Relaxed structures: WTi2O6

In WTi2O6, a fraction x of the Ti atoms was replaced by Hf. Every composition used one cell of 9 atoms with 2 of these sites, and the atoms and the lattice relaxed.

WTi2O6 (C2), spin-polarized, relaxed in r2SCAN (doubtful):
{"group": "C2", "cell": {"a": 10.106, "b": 5.706, "c": 6.516, "beta": 90.19}, "sites": [["O", "4c", 0.11, 0.6696, 0.8299], ["O", "4c", 0.1102, 0.3338, 0.1705], ["O", "4c", 0.2073, 0.9965, 0.4966], ["Ti", "4c", 0.25, 0.7491, 0.6588], ["W", "2a", 0, 0.502, 0]]}

WTi2O6 (C2), spin-polarized, relaxed in HSE06 (doubtful):
{"group": "C2", "cell": {"a": 10.219, "b": 5.675, "c": 6.414, "beta": 90.06}, "sites": [["O", "4c", 0.112, 0.6705, 0.8265], ["O", "4c", 0.1121, 0.3304, 0.1734], ["O", "4c", 0.2093, 0.999, 0.499], ["Ti", "4c", 0.2499, 0.7497, 0.6619], ["W", "2a", 0, 0.5006, 0]]}

WHfTiO6 (P1), relaxed in HSE06:
9
Lattice="5.0728 -2.442 0.0124 5.2997 2.8316 -0.0164 -0.0058 -0.0116 6.8953" pbc="T T T"
W 5.191 0.194 0.003
O 6.509 -0.199 1.267
O 3.91 0.533 1.319
Ti 2.656 1.403 2.3
O 1.907 0.187 3.388
O 8.444 0.199 3.401
Hf 2.518 -1.215 4.58
O 6.388 0.842 5.646
O 3.944 -0.431 5.661
